Relaxed structures: BiFeO3

In BiFeO3, every Fe atom was replaced by Al, V or Ru. Each began in the structure of BiFeO3, and the atoms and the lattice relaxed within its symmetry.

BiAlO3 (R3m), held on the lattice of BiFeO3, relaxed in PBEsol (VASP):
{"group": "R3m", "cell": {"a": 5.438, "c": 6.898}, "sites": [["Al", "3a", 0, 0, 0.9496], ["Bi", "3a", 0, 0, 0.5137], ["O", "9b", 0.0115, 0.5058, 0.4213]]}
